Relaxed structures: CdZn5S4Se2

One point defect at a time was put into CdZn5S4Se2: Se-on-S antisite (site 3 of 4); Zn vacancy (site 3 of 5); S-on-Se antisite (site 1 of 2). The perfect cell has 24 atoms. Its lattice was held, and the atoms relaxed.

CdZn5S4Se2 (Pm), relaxed in r2SCAN (our DFT code):
{"group": "Pm", "cell": {"a": 6.808, "b": 3.924, "c": 9.657, "beta": 90.06}, "sites": [["Cd", "1a", 0.33, 0, 0.6594], ["S", "1a", 0.3293, 0, 0.3979], ["S", "1a", 0.9872, 0, 0.7584], ["S", "1b", 0.1666, 0.5, 0.0777], ["S", "1b", 0.5125, 0.5, 0.759], ["Se", "1a", 0.6689, 0, 0.0853], ["Se", "1b", 0.8377, 0.5, 0.4244], ["Zn", "1a", 0.0079, 0, 0.9997], ["Zn", "1a", 0.6616, 0, 0.3374], ["Zn", "1b", 0.171, 0.5, 0.3209], ["Zn", "1b", 0.4934, 0.5, 0.9997], ["Zn", "1b", 0.834, 0.5, 0.6803]]}

CdZn5S4Se2 (Pm), relaxed in PBEsol (our DFT code):
{"group": "Pm", "cell": {"a": 6.765, "b": 3.899, "c": 9.59, "beta": 90.05}, "sites": [["Cd", "1b", 0.33, 0.5, 0.6596], ["S", "1a", 0.1666, 0, 0.0778], ["S", "1a", 0.5121, 0, 0.7584], ["S", "1b", 0.329, 0.5, 0.3985], ["S", "1b", 0.9877, 0.5, 0.7582], ["Se", "1a", 0.8378, 0, 0.4243], ["Se", "1b", 0.6689, 0.5, 0.085], ["Zn", "1a", 0.1712, 0, 0.3212], ["Zn", "1a", 0.4929, 0, 0.9993], ["Zn", "1a", 0.8343, 0, 0.6802], ["Zn", "1b", 0.0084, 0.5, 0.9998], ["Zn", "1b", 0.6611, 0.5, 0.3376]]}

CdZn5S4Se2 (Pm), relaxed in BEEF-vdW (VASP):
{"group": "Pm", "cell": {"a": 6.923, "b": 3.993, "c": 9.815, "beta": 90.07}, "sites": [["Cd", "1a", 0.3305, 0, 0.6596], ["S", "1a", 0.3293, 0, 0.3981], ["S", "1a", 0.9877, 0, 0.7584], ["S", "1b", 0.1666, 0.5, 0.0778], ["S", "1b", 0.5124, 0.5, 0.7587], ["Se", "1a", 0.6686, 0, 0.0848], ["Se", "1b", 0.8375, 0.5, 0.4245], ["Zn", "1a", 0.0081, 0, 0.9996], ["Zn", "1a", 0.6613, 0, 0.3372], ["Zn", "1b", 0.1711, 0.5, 0.321], ["Zn", "1b", 0.4928, 0.5, 0.9993], ["Zn", "1b", 0.834, 0.5, 0.681]]}

A neutral Se-on-S antisite (site 3 of 4) in CdZn5S4Se2 (Pm), 24-atom cell, relaxed in r2SCAN (our DFT code):
24
Lattice="0 -7.8479 0 6.8082 -3.924 0.0037 0.0052 3.924 9.6565" pbc="T T T"
Zn 3.445 -9.803 0.012
Zn 3.445 -5.893 0.012
S 5.68 -9.818 0.731
S 5.68 -5.878 0.731
Se 2.242 -7.848 0.825
Se 2.254 -3.924 0.822
Zn 5.682 -9.866 3.07
Zn 5.682 -5.83 3.07
Zn 2.308 -3.924 3.25
Zn 2.237 0 3.249
S 4.568 -3.924 3.841
Se 4.572 -7.848 3.862
Se 1.109 -5.878 4.102
Se 1.109 -1.97 4.102
Cd 4.568 -3.924 6.363
Cd 4.555 0 6.462
Zn 1.134 -1.958 6.569
Zn 1.134 1.958 6.569
S 3.313 -5.867 7.35
S 0.106 -3.924 7.318
S 3.313 -1.981 7.35
S 0.091 0 7.32
Zn 6.767 0 9.634
Zn 6.761 -3.924 9.654

A neutral Se-on-S antisite (site 3 of 4) in CdZn5S4Se2 (Pm), 24-atom cell, relaxed in PBEsol (our DFT code):
24
Lattice="0 -7.7986 0 6.7645 -3.8993 0.0032 0.0045 3.8993 9.59" pbc="T T T"
Zn 3.427 -9.741 0.009
Zn 3.427 -5.856 0.009
S 5.645 -9.757 0.726
S 5.645 -5.841 0.726
Se 2.228 -7.799 0.818
Se 2.24 -3.899 0.813
Zn 5.644 -9.806 3.05
Zn 5.644 -5.791 3.05
Zn 2.296 -3.899 3.228
Zn 2.222 0 3.228
Se 4.544 -7.799 3.838
S 4.539 -3.899 3.821
Se 1.1 -5.84 4.074
Se 1.1 -1.959 4.074
Cd 4.539 -3.899 6.322
Cd 4.525 0 6.419
Zn 1.124 -1.945 6.524
Zn 1.124 1.945 6.524
S 3.294 -5.829 7.294
S 0.102 -3.899 7.265
S 3.294 -1.969 7.294
S 0.087 0 7.268
Zn 6.714 -3.899 9.588
Zn 6.721 0 9.566

A neutral Se-on-S antisite (site 3 of 4) in CdZn5S4Se2 (Pm), 24-atom cell, relaxed in BEEF-vdW (VASP):
24
Lattice="0 -7.9857 0 6.9225 -3.9929 0.0042 0.0059 3.9929 9.8152" pbc="T T T"
Zn 3.508 -9.974 0.011
Zn 3.508 -5.997 0.011
S 5.778 -9.991 0.742
S 5.778 -5.98 0.742
Se 2.283 -7.986 0.837
Se 2.295 -3.993 0.832
Zn 5.773 -10.043 3.118
Zn 5.773 -5.929 3.118
Zn 2.343 -3.993 3.302
Zn 2.276 0 3.305
Se 4.651 -7.986 3.927
S 4.641 -3.993 3.907
Se 1.125 -5.982 4.17
Se 1.125 -2.004 4.17
Cd 4.642 -3.993 6.473
Cd 4.63 0 6.57
Zn 1.154 -1.992 6.684
Zn 1.154 1.992 6.684
S 0.106 -3.993 7.437
S 0.091 0 7.44
S 3.371 -5.97 7.47
S 3.371 -2.015 7.47
Zn 6.875 -3.993 9.811
Zn 6.883 0 9.788

A neutral Zn vacancy (site 3 of 5) in CdZn5S4Se2 (Pm), 24-atom cell, relaxed in r2SCAN (our DFT code):
23
Lattice="0 -7.8479 0 6.8082 -3.924 0.0037 0.0052 3.924 9.6565" pbc="T T T"
Zn 3.46 -9.81 0.001
Zn 6.707 -7.8 0.009
Zn 3.509 -5.886 0.026
Zn 6.707 -3.972 0.009
S 5.68 -9.81 0.753
Se 2.239 -7.845 0.834
S 5.671 -5.886 0.769
Se 2.239 -3.927 0.834
Zn 5.572 -1.962 3.129
Zn 2.349 -3.885 3.286
Zn 2.349 -0.039 3.286
S 4.573 -7.855 3.842
S 4.573 -3.917 3.842
Se 1.108 -5.886 4.075
Se 1.075 -1.962 4.096
Cd 4.568 -7.859 6.322
Cd 4.568 -3.913 6.322
Zn 1.155 -1.962 6.54
Zn 1.14 1.962 6.557
S 3.334 -5.886 7.332
S 0.098 -3.919 7.315
S 0.098 -0.005 7.315
S 3.327 -1.962 7.355

A neutral Zn vacancy (site 3 of 5) in CdZn5S4Se2 (Pm), 24-atom cell, relaxed in PBEsol (our DFT code):
23
Lattice="0 -7.7986 0 6.7645 -3.8993 0.0032 0.0045 3.8993 9.59" pbc="T T T"
Zn 6.659 -7.747 0.009
Zn 3.497 -5.849 0.019
Zn 6.659 -3.951 0.009
S 5.646 -9.748 0.755
Se 2.225 -7.794 0.83
S 5.637 -5.849 0.803
Se 2.225 -3.904 0.83
Zn 5.529 -1.95 3.121
Zn 2.342 -3.847 3.276
Zn 2.342 -0.052 3.276
S 4.562 -7.78 3.809
S 4.562 -3.918 3.809
Se 1.102 -5.849 4.042
Se 1.023 -1.95 4.049
Cd 4.538 -7.811 6.271
Cd 4.538 -3.887 6.271
Zn 1.144 -1.95 6.48
Zn 1.13 1.95 6.509
S 3.317 -5.849 7.275
S 0.092 -3.894 7.264
S 3.308 -1.95 7.295
S 0.092 -0.005 7.264
Zn 3.446 -5.849 9.588

A neutral Zn vacancy (site 3 of 5) in CdZn5S4Se2 (Pm), 24-atom cell, relaxed in BEEF-vdW (VASP):
23
Lattice="0 -7.9857 0 6.9225 -3.9929 0.0042 0.0059 3.9929 9.8152" pbc="T T T"
Zn 6.809 -7.932 0.007
Zn 3.579 -5.989 0.016
Zn 6.809 -4.046 0.007
S 5.774 -9.982 0.77
Se 2.276 -7.982 0.845
S 5.766 -5.989 0.793
Se 2.276 -3.997 0.845
Zn 5.648 -1.996 3.19
Zn 2.4 -3.954 3.343
Zn 2.4 -0.038 3.343
S 4.659 -7.984 3.905
S 4.659 -3.995 3.905
Se 1.125 -5.989 4.145
Se 1.082 -1.996 4.159
Cd 4.644 -7.996 6.424
Cd 4.644 -3.982 6.424
Zn 1.175 -1.996 6.653
Zn 1.161 1.996 6.674
S 3.393 -5.989 7.449
S 0.097 -3.989 7.436
S 0.097 -0.004 7.436
S 3.385 -1.996 7.469
Zn 3.531 -5.989 9.81

A neutral S-on-Se antisite (site 1 of 2) in CdZn5S4Se2 (Pm), 24-atom cell, relaxed in r2SCAN (our DFT code):
24
Lattice="0 -7.8479 0 6.8082 -3.924 0.0037 0.0052 3.924 9.6565" pbc="T T T"
Zn 3.443 -9.81 0.021
S 5.685 -9.81 0.761
Se 2.25 -7.839 0.844
S 5.675 -5.886 0.752
Se 2.25 -3.932 0.844
Zn 5.705 -9.81 3.13
Zn 5.647 -5.886 3.108
Zn 2.275 -7.792 3.288
Zn 2.275 -3.98 3.288
S 4.566 -7.849 3.849
S 4.566 -3.923 3.849
S 1.112 -5.886 4.086
Se 1.114 -1.962 4.095
Cd 4.562 -7.84 6.378
Cd 4.562 -3.931 6.378
Zn 1.136 1.962 6.474
Zn 1.131 -1.962 6.565
S 3.303 -5.886 7.335
S 0.099 -3.936 7.301
S 3.321 -1.962 7.333
S 0.099 0.012 7.301
Zn 6.765 -3.919 9.643
Zn 6.765 -0.005 9.643
Zn 3.454 -1.962 9.655

A neutral S-on-Se antisite (site 1 of 2) in CdZn5S4Se2 (Pm), 24-atom cell, relaxed in PBEsol (our DFT code):
24
Lattice="0 -7.7986 0 6.7645 -3.8993 0.0032 0.0045 3.8993 9.59" pbc="T T T"
Zn 3.425 -9.748 0.019
S 5.64 -5.849 0.748
S 5.649 -9.748 0.757
Se 2.236 -7.79 0.837
Se 2.236 -3.908 0.837
Zn 5.668 -9.748 3.112
Zn 5.608 -5.849 3.089
Zn 2.262 -7.741 3.269
Zn 2.262 -3.956 3.269
S 4.537 -7.8 3.826
S 4.537 -3.898 3.826
S 1.103 -5.849 4.058
Se 1.106 -1.95 4.065
Cd 4.532 -7.79 6.335
Cd 4.532 -3.908 6.335
Zn 1.126 1.95 6.427
Zn 1.121 -1.95 6.518
S 0.096 -3.912 7.249
S 0.096 0.013 7.249
S 3.283 -5.849 7.28
S 3.302 -1.95 7.275
Zn 6.718 -3.895 9.577
Zn 3.435 -1.95 9.585
Zn 6.718 -0.005 9.577

A neutral S-on-Se antisite (site 1 of 2) in CdZn5S4Se2 (Pm), 24-atom cell, relaxed in BEEF-vdW (VASP):
24
Lattice="0 -7.9857 0 6.9225 -3.9929 0.0042 0.0059 3.9929 9.8152" pbc="T T T"
Zn 3.505 -9.982 0.023
S 5.783 -9.982 0.774
S 5.773 -5.989 0.763
Se 2.29 -7.976 0.857
Se 2.29 -4.003 0.857
Zn 5.796 -9.982 3.182
Zn 5.739 -5.989 3.158
Zn 2.312 -7.927 3.347
Zn 2.312 -4.051 3.347
S 4.642 -7.986 3.913
S 4.642 -3.993 3.913
S 1.129 -5.989 4.157
Se 1.132 -1.996 4.163
Cd 4.636 -7.977 6.484
Cd 4.636 -4.002 6.484
Zn 1.155 1.996 6.588
Zn 1.152 -1.996 6.677
S 0.099 -4.004 7.419
S 3.38 -1.996 7.448
S 0.099 0.011 7.419
S 3.36 -5.989 7.453
Zn 6.88 -3.988 9.798
Zn 3.518 -1.996 9.809
Zn 6.88 -0.005 9.798
